Relaxed structures: TiMoN2

In TiMoN2, every Mo atom was replaced by Nb or W. Each began in the structure of TiMoN2, and the atoms and the lattice relaxed within its symmetry.

TiNbN2 (P-6m2), relaxed in PBE (GPAW):
{"group": "P-6m2", "cell": {"a": 2.933, "c": 5.567}, "sites": [["N", "2h", "1/3", "2/3", 0.2534], ["Nb", "1e", "2/3", "1/3", 0], ["Ti", "1f", "2/3", "1/3", 0.5]]}

TiWN2 (P-6m2), relaxed in r2SCAN (our DFT code):
{"group": "P-6m2", "cell": {"a": 2.855, "c": 5.607}, "sites": [["N", "2h", "1/3", "2/3", 0.2404], ["Ti", "1f", "2/3", "1/3", 0.5], ["W", "1e", "2/3", "1/3", 0]]}

TiNbN2 (P-6m2), held on the lattice of TiMoN2, relaxed in PBE (GPAW):
{"group": "P-6m2", "cell": {"a": 2.866, "c": 5.58}, "sites": [["N", "2h", "1/3", "2/3", 0.2547], ["Nb", "1e", "2/3", "1/3", 0], ["Ti", "1f", "2/3", "1/3", 0.5]]}

TiNbN2 (P-6m2), held on the lattice of TiMoN2, relaxed in r2SCAN (our DFT code):
{"group": "P-6m2", "cell": {"a": 2.856, "c": 5.564}, "sites": [["N", "2h", "1/3", "2/3", 0.2571], ["Nb", "1e", "2/3", "1/3", 0], ["Ti", "1f", "2/3", "1/3", 0.5]]}
